Relaxed structures: ZrPd14In

One point defect at a time was put into ZrPd14In: Pd vacancy (site 2 of 5); Pd vacancy (site 5 of 5). The perfect cell has 32 atoms. Its lattice was held, and the atoms relaxed.

A neutral Pd vacancy (site 2 of 5) in ZrPd14In (P4/mmm), 32-atom cell, relaxed in r2SCAN:
{"group": "I4/mmm", "cell": {"a": 7.934, "c": 15.736}, "sites": [["In", "4e", 0, 0, 0.2512], ["Pd", "2a", 0, 0, 0], ["Pd", "4c", 0, 0.5, 0], ["Pd", "8f", 0.25, 0.25, 0.25], ["Pd", "8h", 0.2486, 0.2486, 0], ["Pd", "16n", 0, 0.2497, 0.3776], ["Pd", "16n", 0, 0.2522, 0.125], ["Zr", "4d", 0, 0.5, 0.25]]}

A neutral Pd vacancy (site 2 of 5) in ZrPd14In (P4/mmm), 32-atom cell, relaxed in PBEsol:
{"group": "I4/mmm", "cell": {"a": 7.861, "c": 15.643}, "sites": [["In", "4e", 0, 0, 0.251], ["Pd", "2a", 0, 0, 0], ["Pd", "4c", 0, 0.5, 0], ["Pd", "8f", 0.25, 0.25, 0.25], ["Pd", "8h", 0.2487, 0.2487, 0], ["Pd", "16n", 0, 0.2496, 0.3782], ["Pd", "16n", 0, 0.2521, 0.1243], ["Zr", "4d", 0, 0.5, 0.25]]}

A neutral Pd vacancy (site 5 of 5) in ZrPd14In (P4/mmm), 32-atom cell, relaxed in r2SCAN:
31
Lattice="-5.6101 5.6101 0 -5.6101 -5.6101 0 5.6101 0 7.8678" pbc="T T T"
Zr -5.595 -5.595 0.028
Pd -5.594 -2.828 0.015
Pd -8.438 0.016 0.015
Pd -2.794 -0.011 0.01
Pd -5.621 2.816 0.01
In -2.805 2.805 0.005
In -2.835 -2.835 0.052
Pd -7.007 -1.397 1.957
Pd -4.224 -1.416 1.97
Pd -1.4 -1.4 1.985
Pd -7.026 1.386 1.97
Pd -4.215 1.395 1.965
Pd -1.335 1.384 1.967
Pd -4.226 4.275 1.967
Pd -2.832 -5.588 3.905
Pd -5.588 -2.832 3.905
Pd -2.834 -2.834 3.902
Pd -5.617 -0.007 3.926
Pd -2.802 0.001 3.925
Pd 0.02 0.02 3.917
Pd -5.609 2.808 3.925
Pd -2.794 2.816 3.924
Pd -1.393 -4.216 5.897
Pd -4.216 -1.393 5.897
Pd -1.395 -1.395 5.886
Pd 1.396 -1.394 5.906
Pd -4.215 1.395 5.9
Pd -1.394 1.396 5.906
Pd 1.396 1.396 5.899
Pd -1.387 4.223 5.903
Zr 0.004 0.004 7.864

A neutral Pd vacancy (site 5 of 5) in ZrPd14In (P4/mmm), 32-atom cell, relaxed in PBEsol:
31
Lattice="-5.5588 5.5588 0 -5.5588 -5.5588 0 5.5588 0 7.8216" pbc="T T T"
Zr -5.537 -5.537 0.037
Pd -5.552 -2.793 0.01
Pd -8.352 0.007 0.01
Pd -2.766 -0.014 0.01
Pd -5.572 2.793 0.01
In -2.781 2.778 0.004
In -2.814 -2.814 0.059
Pd -6.942 -1.384 1.959
Pd -4.186 -1.403 1.97
Pd -1.386 -1.386 1.983
Pd -6.962 1.373 1.97
Pd -4.176 1.382 1.962
Pd -1.329 1.377 1.966
Pd -4.182 4.23 1.966
Pd -2.805 -5.538 3.885
Pd -5.538 -2.805 3.885
Pd -2.808 -2.808 3.879
Pd -5.566 -0.007 3.904
Pd -2.777 0.002 3.9
Pd 0.021 0.021 3.892
Pd -5.557 2.782 3.9
Pd -2.769 2.79 3.902
Pd -1.383 -1.383 5.834
Pd -1.381 -4.179 5.851
Pd -4.179 -1.381 5.851
Pd 1.385 -1.382 5.86
Pd -4.176 1.382 5.856
Pd -1.382 1.385 5.86
Pd 1.384 1.384 5.854
Pd -1.376 4.182 5.863
Zr 0.005 0.005 7.818
